Relaxed structures: Sc3Ta3Al2N2

A uniaxial stress strained Sc3Ta3Al2N2 along [100]. Positive strain is tensile. Indices refer to the conventional cell of the ordered crystal (Amm2). The atoms and the rest of the lattice relaxed, so that the only stress is the imposed one.

Sc3Ta3Al2N2 (Amm2), +1% uniaxial strain along [100], relaxed in PBEsol (Quantum ESPRESSO):
{"group": "Amm2", "cell": {"a": 8.699, "b": 3.215, "c": 10.993}, "sites": [["Al", "2a", 0, 0, 0.7457], ["Al", "2b", 0.5, 0, 0.2539], ["N", "4c", 0.2459, 0, 0.9975], ["Sc", "2b", 0.5, 0, 0.96], ["Sc", "4c", 0.2839, 0, 0.6297], ["Ta", "2a", 0, 0, 0.0367], ["Ta", "4c", 0.1959, 0, 0.3746]]}

Sc3Ta3Al2N2 (Amm2), +2% uniaxial strain along [100], relaxed in PBEsol (Quantum ESPRESSO):
{"group": "Amm2", "cell": {"a": 8.785, "b": 3.197, "c": 10.992}, "sites": [["Al", "2a", 0, 0, 0.7457], ["Al", "2b", 0.5, 0, 0.2537], ["N", "4c", 0.2462, 0, 0.9979], ["Sc", "2b", 0.5, 0, 0.9612], ["Sc", "4c", 0.2826, 0, 0.63], ["Ta", "2a", 0, 0, 0.0349], ["Ta", "4c", 0.1974, 0, 0.3744]]}

Sc3Ta3Al2N2 (Amm2), +3% uniaxial strain along [100], relaxed in PBEsol (Quantum ESPRESSO):
{"group": "Amm2", "cell": {"a": 8.871, "b": 3.181, "c": 10.99}, "sites": [["Al", "2a", 0, 0, 0.7457], ["Al", "2b", 0.5, 0, 0.2536], ["N", "4c", 0.2465, 0, 0.9982], ["Sc", "2b", 0.5, 0, 0.9623], ["Sc", "4c", 0.2813, 0, 0.6302], ["Ta", "2a", 0, 0, 0.0329], ["Ta", "4c", 0.1989, 0, 0.3744]]}

Sc3Ta3Al2N2 (Amm2), +3% uniaxial strain along [100], other dimensions held, relaxed in PBEsol (Quantum ESPRESSO):
{"group": "Amm2", "cell": {"a": 8.871, "b": 3.231, "c": 11.002}, "sites": [["Al", "2a", 0, 0, 0.7463], ["Al", "2b", 0.5, 0, 0.2532], ["N", "4c", 0.2453, 0, 0.9976], ["Sc", "2b", 0.5, 0, 0.9615], ["Sc", "4c", 0.2818, 0, 0.6296], ["Ta", "2a", 0, 0, 0.034], ["Ta", "4c", 0.1964, 0, 0.3753]]}
